Relaxed structures: Sc2V2O7

The amount of S in Sc2V2O7 was varied, by putting it in place of one O atom (2-fold site) in cells of 44, 22 and 11 atoms. In each cell the atoms and the lattice relaxed.

Sc2V2O7 (C2/m), spin-polarized, relaxed in r2SCAN:
{"group": "C2/m", "cell": {"a": 6.251, "b": 8.914, "c": 5.091, "beta": 99.97}, "sites": [["O", "2c", 0, 0, 0.5], ["O", "4i", 0.0722, 0.5, 0.2707], ["O", "8j", 0.2266, 0.1699, 0.2019], ["Sc", "4g", 0, 0.3135, 0], ["V", "4i", 0.2478, 0.5, 0.6042]]}

S substituting for O (2-fold site) in Sc2V2O7 (C2/m), 3.57% S, spin-polarized, relaxed in r2SCAN:
{"group": "C2", "cell": {"a": 13.097, "b": 8.887, "c": 10.895, "beta": 115.93}, "sites": [["O", "2a", 0, 0.6353, 0], ["O", "4c", 0.0501, 0.9607, 0.2124], ["O", "4c", 0.0527, 0.3079, 0.2045], ["O", "4c", 0.0725, 0.455, 0.7082], ["O", "4c", 0.0767, 0.7745, 0.7339], ["O", "4c", 0.0932, 0.6315, 0.4821], ["O", "4c", 0.0939, 0.1298, 0.9795], ["O", "4c", 0.1467, 0.2774, 0.5183], ["O", "4c", 0.1556, 0.6384, 0.2756], ["O", "4c", 0.166, 0.1257, 0.7752], ["O", "4c", 0.1845, 0.4635, 0.0338], ["O", "4c", 0.1886, 0.8033, 0.0432], ["O", "4c", 0.2173, 0.95, 0.5364], ["O", "4c", 0.2399, 0.1242, 0.2538], ["S", "2b", 0, 0.9894, 0.5], ["Sc", "4c", 0.1021, 0.8265, 0.3775], ["Sc", "4c", 0.1108, 0.4441, 0.3705], ["Sc", "4c", 0.1293, 0.3126, 0.8755], ["Sc", "4c", 0.131, 0.9448, 0.8793], ["V", "4c", 0.0872, 0.1309, 0.1484], ["V", "4c", 0.1164, 0.623, 0.6594], ["V", "4c", 0.1487, 0.6324, 0.0986], ["V", "4c", 0.1728, 0.117, 0.6051]]}

S substituting for O (2-fold site) in Sc2V2O7 (C2/m), 3.57% S, spin-polarized, relaxed in PBEsol:
{"group": "C2", "cell": {"a": 12.987, "b": 8.873, "c": 10.891, "beta": 116.44}, "sites": [["O", "2b", 0, 0.3847, 0.5], ["O", "4c", 0.0532, 0.7155, 0.7123], ["O", "4c", 0.0547, 0.0573, 0.7038], ["O", "4c", 0.0725, 0.2035, 0.2101], ["O", "4c", 0.075, 0.5284, 0.2373], ["O", "4c", 0.0875, 0.3821, 0.9753], ["O", "4c", 0.0949, 0.8813, 0.4817], ["O", "4c", 0.1453, 0.0271, 0.0167], ["O", "4c", 0.1563, 0.3879, 0.7754], ["O", "4c", 0.164, 0.8773, 0.2739], ["O", "4c", 0.1852, 0.2138, 0.5342], ["O", "4c", 0.1882, 0.555, 0.5435], ["O", "4c", 0.2165, 0.7017, 0.0344], ["O", "4c", 0.2426, 0.8782, 0.7554], ["S", "2a", 0, 0.7356, 0], ["Sc", "4c", 0.1029, 0.5764, 0.8755], ["Sc", "4c", 0.1105, 0.195, 0.8699], ["Sc", "4c", 0.1297, 0.0634, 0.3761], ["Sc", "4c", 0.1308, 0.6969, 0.3799], ["V", "4c", 0.0926, 0.8831, 0.6507], ["V", "4c", 0.108, 0.3755, 0.155], ["V", "4c", 0.1502, 0.3833, 0.5995], ["V", "4c", 0.1721, 0.867, 0.1048]]}

S substituting for O (2-fold site) in Sc2V2O7 (C2/m), 7.14% S, spin-polarized, relaxed in r2SCAN:
{"group": "C2", "cell": {"a": 10.865, "b": 8.806, "c": 6.658, "beta": 113.39}, "sites": [["O", "2a", 0, 0.2348, 0], ["O", "4c", 0.1103, 0.2599, 0.6845], ["O", "4c", 0.115, 0.7673, 0.1677], ["O", "4c", 0.1202, 0.9206, 0.7962], ["O", "4c", 0.1539, 0.4104, 0.3547], ["O", "4c", 0.1558, 0.0844, 0.3878], ["O", "4c", 0.1788, 0.5843, 0.924], ["S", "2b", 0, 0.6317, 0.5], ["Sc", "4c", 0.2196, 0.4565, 0.7022], ["Sc", "4c", 0.2465, 0.0764, 0.7413], ["V", "4c", 0.0512, 0.2461, 0.2855], ["V", "4c", 0.0645, 0.7545, 0.8415]]}

S substituting for O (2-fold site) in Sc2V2O7 (C2/m), 7.14% S, spin-polarized, relaxed in PBEsol:
{"group": "C2", "cell": {"a": 10.839, "b": 8.802, "c": 6.59, "beta": 113.52}, "sites": [["O", "2a", 0, 0.2384, 0], ["O", "4c", 0.1106, 0.2595, 0.6818], ["O", "4c", 0.1144, 0.7673, 0.1687], ["O", "4c", 0.1217, 0.9193, 0.7945], ["O", "4c", 0.1545, 0.4115, 0.3562], ["O", "4c", 0.1549, 0.0843, 0.3845], ["O", "4c", 0.1787, 0.5841, 0.9241], ["S", "2b", 0, 0.6289, 0.5], ["Sc", "4c", 0.221, 0.4557, 0.7048], ["Sc", "4c", 0.2468, 0.0769, 0.7397], ["V", "4c", 0.0515, 0.2476, 0.2884], ["V", "4c", 0.0648, 0.7538, 0.8409]]}

S substituting for O (2-fold site) in Sc2V2O7 (C2/m), 7.14% S, spin-polarized, relaxed in HSE06:
{"group": "C2", "cell": {"a": 10.836, "b": 8.749, "c": 6.708, "beta": 113.15}, "sites": [["O", "2a", 0, 0.2176, 0], ["O", "4c", 0.1099, 0.2609, 0.6909], ["O", "4c", 0.1147, 0.7689, 0.1651], ["O", "4c", 0.1208, 0.9212, 0.7953], ["O", "4c", 0.1496, 0.4098, 0.3537], ["O", "4c", 0.1618, 0.0879, 0.3959], ["O", "4c", 0.1759, 0.5845, 0.9223], ["S", "2b", 0, 0.6377, 0.5], ["Sc", "4c", 0.2135, 0.4595, 0.6951], ["Sc", "4c", 0.2499, 0.0759, 0.7453], ["V", "4c", 0.0504, 0.2408, 0.2827], ["V", "4c", 0.0645, 0.7567, 0.8429]]}

S substituting for O (2-fold site) in Sc2V2O7 (C2/m), 14.3% S, spin-polarized, relaxed in r2SCAN:
{"group": "C2/m", "cell": {"a": 6.804, "b": 8.74, "c": 5.208, "beta": 104.31}, "sites": [["O", "4i", 0.0572, 0.5, 0.2725], ["O", "8j", 0.2426, 0.1723, 0.1895], ["S", "2c", 0, 0, 0.5], ["Sc", "4g", 0, 0.3068, 0], ["V", "4i", 0.2225, 0.5, 0.6213]]}

S substituting for O (2-fold site) in Sc2V2O7 (C2/m), 14.3% S, spin-polarized, relaxed in PBEsol:
{"group": "C2/m", "cell": {"a": 6.775, "b": 8.67, "c": 5.184, "beta": 104.08}, "sites": [["O", "4i", 0.0578, 0.5, 0.2711], ["O", "8j", 0.244, 0.1733, 0.1909], ["S", "2c", 0, 0, 0.5], ["Sc", "4g", 0, 0.3058, 0], ["V", "4i", 0.2213, 0.5, 0.6197]]}

S substituting for O (2-fold site) in Sc2V2O7 (C2/m), 14.3% S, spin-polarized, relaxed in HSE06:
{"group": "C2/m", "cell": {"a": 6.727, "b": 8.816, "c": 5.222, "beta": 104.26}, "sites": [["O", "4i", 0.0574, 0.5, 0.2743], ["O", "8j", 0.2395, 0.1708, 0.1866], ["S", "2c", 0, 0, 0.5], ["Sc", "4g", 0, 0.309, 0], ["V", "4i", 0.2233, 0.5, 0.625]]}
